Relaxed structures: Pb4SeSTe2

In Pb4SeSTe2, every Pb atom was replaced by Cd, Sn, Eu or Hg. Each began in the structure of Pb4SeSTe2, and the atoms and the lattice relaxed within its symmetry.

Pb4SeSTe2 (P4/mmm), unstable to distortion according to a learned potential, relaxed in r2SCAN+rVV10 (our DFT code):
{"group": "P4/mmm", "cell": {"a": 6.289, "c": 6.293}, "sites": [["Pb", "1a", 0, 0, 0], ["Pb", "1c", 0.5, 0.5, 0], ["Pb", "2e", 0, 0.5, 0.5], ["S", "1b", 0, 0, 0.5], ["Se", "1d", 0.5, 0.5, 0.5], ["Te", "2f", 0, 0.5, 0]]}

Pb4SeSTe2 (P4/mmm), unstable to distortion according to a learned potential, relaxed in LDA (SIESTA):
{"group": "P4/mmm", "cell": {"a": 6.222, "c": 6.224}, "sites": [["Pb", "1a", 0, 0, 0], ["Pb", "1c", 0.5, 0.5, 0], ["Pb", "2e", 0, 0.5, 0.5], ["S", "1b", 0, 0, 0.5], ["Se", "1d", 0.5, 0.5, 0.5], ["Te", "2f", 0, 0.5, 0]]}

Cd4SeSTe2 (P4/mmm), unstable to distortion according to a learned potential, relaxed in r2SCAN (our DFT code):
{"group": "P4/mmm", "cell": {"a": 5.852, "c": 5.843}, "sites": [["Cd", "1a", 0, 0, 0], ["Cd", "1c", 0.5, 0.5, 0], ["Cd", "2e", 0, 0.5, 0.5], ["S", "1b", 0, 0, 0.5], ["Se", "1d", 0.5, 0.5, 0.5], ["Te", "2f", 0, 0.5, 0]]}

Cd4SeSTe2 (P4/mmm), unstable to distortion according to a learned potential, relaxed in PBEsol (VASP):
{"group": "P4/mmm", "cell": {"a": 5.788, "c": 5.794}, "sites": [["Cd", "1a", 0, 0, 0], ["Cd", "1c", 0.5, 0.5, 0], ["Cd", "2e", 0, 0.5, 0.5], ["S", "1b", 0, 0, 0.5], ["Se", "1d", 0.5, 0.5, 0.5], ["Te", "2f", 0, 0.5, 0]]}

Cd4SeSTe2 (P4/mmm), unstable to distortion according to a learned potential, relaxed in r2SCAN+rVV10 (our DFT code):
{"group": "P4/mmm", "cell": {"a": 5.819, "c": 5.81}, "sites": [["Cd", "1a", 0, 0, 0], ["Cd", "1c", 0.5, 0.5, 0], ["Cd", "2e", 0, 0.5, 0.5], ["S", "1b", 0, 0, 0.5], ["Se", "1d", 0.5, 0.5, 0.5], ["Te", "2f", 0, 0.5, 0]]}

Cd4SeSTe2 (P4/mmm), unstable to distortion according to a learned potential, relaxed in LDA (SIESTA):
{"group": "P4/mmm", "cell": {"a": 5.748, "c": 5.75}, "sites": [["Cd", "1a", 0, 0, 0], ["Cd", "1c", 0.5, 0.5, 0], ["Cd", "2e", 0, 0.5, 0.5], ["S", "1b", 0, 0, 0.5], ["Se", "1d", 0.5, 0.5, 0.5], ["Te", "2f", 0, 0.5, 0]]}

Sn4SeSTe2 (P4/mmm), unstable to distortion according to a learned potential, relaxed in PBEsol (VASP):
{"group": "P4/mmm", "cell": {"a": 6.091, "c": 6.096}, "sites": [["S", "1b", 0, 0, 0.5], ["Se", "1d", 0.5, 0.5, 0.5], ["Sn", "1a", 0, 0, 0], ["Sn", "1c", 0.5, 0.5, 0], ["Sn", "2e", 0, 0.5, 0.5], ["Te", "2f", 0, 0.5, 0]]}

Sn4SeSTe2 (P4/mmm), unstable to distortion according to a learned potential, relaxed in r2SCAN+rVV10 (our DFT code):
{"group": "P4/mmm", "cell": {"a": 6.128, "c": 6.136}, "sites": [["S", "1b", 0, 0, 0.5], ["Se", "1d", 0.5, 0.5, 0.5], ["Sn", "1a", 0, 0, 0], ["Sn", "1c", 0.5, 0.5, 0], ["Sn", "2e", 0, 0.5, 0.5], ["Te", "2f", 0, 0.5, 0]]}

Sn4SeSTe2 (P4/mmm), unstable to distortion according to a learned potential, relaxed in LDA (SIESTA):
{"group": "P4/mmm", "cell": {"a": 6.086, "c": 6.088}, "sites": [["S", "1b", 0, 0, 0.5], ["Se", "1d", 0.5, 0.5, 0.5], ["Sn", "1a", 0, 0, 0], ["Sn", "1c", 0.5, 0.5, 0], ["Sn", "2e", 0, 0.5, 0.5], ["Te", "2f", 0, 0.5, 0]]}

Hg4SeSTe2 (P4/mmm), unstable to distortion according to a learned potential, relaxed in r2SCAN (our DFT code):
{"group": "P4/mmm", "cell": {"a": 5.897, "c": 5.855}, "sites": [["Hg", "1a", 0, 0, 0], ["Hg", "1c", 0.5, 0.5, 0], ["Hg", "2e", 0, 0.5, 0.5], ["S", "1b", 0, 0, 0.5], ["Se", "1d", 0.5, 0.5, 0.5], ["Te", "2f", 0, 0.5, 0]]}

Hg4SeSTe2 (P4/mmm), unstable to distortion according to a learned potential, relaxed in PBEsol (VASP):
{"group": "P4/mmm", "cell": {"a": 5.825, "c": 5.8}, "sites": [["Hg", "1a", 0, 0, 0], ["Hg", "1c", 0.5, 0.5, 0], ["Hg", "2e", 0, 0.5, 0.5], ["S", "1b", 0, 0, 0.5], ["Se", "1d", 0.5, 0.5, 0.5], ["Te", "2f", 0, 0.5, 0]]}

Hg4SeSTe2 (P4/mmm), unstable to distortion according to a learned potential, relaxed in r2SCAN+rVV10 (our DFT code):
{"group": "P4/mmm", "cell": {"a": 5.855, "c": 5.82}, "sites": [["Hg", "1a", 0, 0, 0], ["Hg", "1c", 0.5, 0.5, 0], ["Hg", "2e", 0, 0.5, 0.5], ["S", "1b", 0, 0, 0.5], ["Se", "1d", 0.5, 0.5, 0.5], ["Te", "2f", 0, 0.5, 0]]}

Hg4SeSTe2 (P4/mmm), unstable to distortion according to a learned potential, relaxed in LDA (SIESTA):
{"group": "P4/mmm", "cell": {"a": 5.8, "c": 5.769}, "sites": [["Hg", "1a", 0, 0, 0], ["Hg", "1c", 0.5, 0.5, 0], ["Hg", "2e", 0, 0.5, 0.5], ["S", "1b", 0, 0, 0.5], ["Se", "1d", 0.5, 0.5, 0.5], ["Te", "2f", 0, 0.5, 0]]}

Hg4SeSTe2 (P4/mmm), held on the lattice of Pb4SeSTe2, relaxed in r2SCAN (our DFT code):
{"group": "P4/mmm", "cell": {"a": 6.329, "c": 6.335}, "sites": [["Hg", "1a", 0, 0, 0], ["Hg", "1c", 0.5, 0.5, 0], ["Hg", "2e", 0, 0.5, 0.5], ["S", "1b", 0, 0, 0.5], ["Se", "1d", 0.5, 0.5, 0.5], ["Te", "2f", 0, 0.5, 0]]}

Hg4SeSTe2 (P4/mmm), held on the lattice of Pb4SeSTe2, relaxed in PBEsol (VASP):
{"group": "P4/mmm", "cell": {"a": 6.239, "c": 6.248}, "sites": [["Hg", "1a", 0, 0, 0], ["Hg", "1c", 0.5, 0.5, 0], ["Hg", "2e", 0, 0.5, 0.5], ["S", "1b", 0, 0, 0.5], ["Se", "1d", 0.5, 0.5, 0.5], ["Te", "2f", 0, 0.5, 0]]}

Hg4SeSTe2 (P4/mmm), held on the lattice of Pb4SeSTe2, relaxed in r2SCAN+rVV10 (our DFT code):
{"group": "P4/mmm", "cell": {"a": 6.288, "c": 6.294}, "sites": [["Hg", "1a", 0, 0, 0], ["Hg", "1c", 0.5, 0.5, 0], ["Hg", "2e", 0, 0.5, 0.5], ["S", "1b", 0, 0, 0.5], ["Se", "1d", 0.5, 0.5, 0.5], ["Te", "2f", 0, 0.5, 0]]}

Hg4SeSTe2 (P4/mmm), held on the lattice of Pb4SeSTe2, relaxed in LDA (SIESTA):
{"group": "P4/mmm", "cell": {"a": 6.216, "c": 6.222}, "sites": [["Hg", "1a", 0, 0, 0], ["Hg", "1c", 0.5, 0.5, 0], ["Hg", "2e", 0, 0.5, 0.5], ["S", "1b", 0, 0, 0.5], ["Se", "1d", 0.5, 0.5, 0.5], ["Te", "2f", 0, 0.5, 0]]}
